Relaxed structures: Ar

In pure Ar, every Ar atom was replaced by Ne, Kr or Xe. Each began in the structure of Ar, and the atoms and the lattice relaxed within its symmetry.

Ar (Im-3m), unstable to distortion according to a learned potential, relaxed in HSE06+D3 (VASP):
{"group": "Im-3m", "cell": {"a": 4.447}, "sites": [["Ar", "2a", 0, 0, 0]]}

Ar (Im-3m), unstable to distortion according to a learned potential, relaxed in rVV10 (Quantum ESPRESSO):
{"group": "Im-3m", "cell": {"a": 4.119}, "sites": [["Ar", "2a", 0, 0, 0]]}

Ar (Im-3m), unstable to distortion according to a learned potential, relaxed in r2SCAN+D3(BJ) (our DFT code):
{"group": "Im-3m", "cell": {"a": 4.239}, "sites": [["Ar", "2a", 0, 0, 0]]}

Ar (Im-3m), unstable to distortion according to a learned potential, relaxed in LDA (VASP):
{"group": "Im-3m", "cell": {"a": 3.931}, "sites": [["Ar", "2a", 0, 0, 0]]}

Ne (Im-3m), unstable to distortion according to a learned potential, relaxed in HSE06+D3 (VASP) (doubtful: two programs disagree under rVV10):
{"group": "Im-3m", "cell": {"a": 3.309}, "sites": [["Ne", "2a", 0, 0, 0]]}

Ne (Im-3m), unstable to distortion according to a learned potential, relaxed in rVV10 (Quantum ESPRESSO) (doubtful: two programs disagree under rVV10):
{"group": "Im-3m", "cell": {"a": 3.323}, "sites": [["Ne", "2a", 0, 0, 0]]}

Ne (Im-3m), unstable to distortion according to a learned potential, relaxed in r2SCAN+D3(BJ) (our DFT code) (doubtful: two programs disagree under rVV10):
{"group": "Im-3m", "cell": {"a": 3.281}, "sites": [["Ne", "2a", 0, 0, 0]]}

Ne (Im-3m), unstable to distortion according to a learned potential, relaxed in LDA (VASP):
{"group": "Im-3m", "cell": {"a": 3.022}, "sites": [["Ne", "2a", 0, 0, 0]]}

Kr (Im-3m), relaxed in HSE06+D3 (VASP):
{"group": "Im-3m", "cell": {"a": 4.833}, "sites": [["Kr", "2a", 0, 0, 0]]}

Kr (Im-3m), relaxed in rVV10 (Quantum ESPRESSO):
{"group": "Im-3m", "cell": {"a": 4.405}, "sites": [["Kr", "2a", 0, 0, 0]]}

Kr (Im-3m), relaxed in r2SCAN+D3(BJ) (our DFT code):
{"group": "Im-3m", "cell": {"a": 4.562}, "sites": [["Kr", "2a", 0, 0, 0]]}

Kr (Im-3m), relaxed in LDA (VASP):
{"group": "Im-3m", "cell": {"a": 4.256}, "sites": [["Kr", "2a", 0, 0, 0]]}

Xe (Im-3m), unstable to distortion according to a learned potential, relaxed in HSE06+D3 (VASP):
{"group": "Im-3m", "cell": {"a": 5.254}, "sites": [["Xe", "2a", 0, 0, 0]]}

Xe (Im-3m), unstable to distortion according to a learned potential, relaxed in rVV10 (Quantum ESPRESSO):
{"group": "Im-3m", "cell": {"a": 4.811}, "sites": [["Xe", "2a", 0, 0, 0]]}

Xe (Im-3m), unstable to distortion according to a learned potential, relaxed in r2SCAN+D3(BJ) (our DFT code):
{"group": "Im-3m", "cell": {"a": 5.01}, "sites": [["Xe", "2a", 0, 0, 0]]}

Xe (Im-3m), unstable to distortion according to a learned potential, relaxed in LDA (VASP):
{"group": "Im-3m", "cell": {"a": 4.679}, "sites": [["Xe", "2a", 0, 0, 0]]}
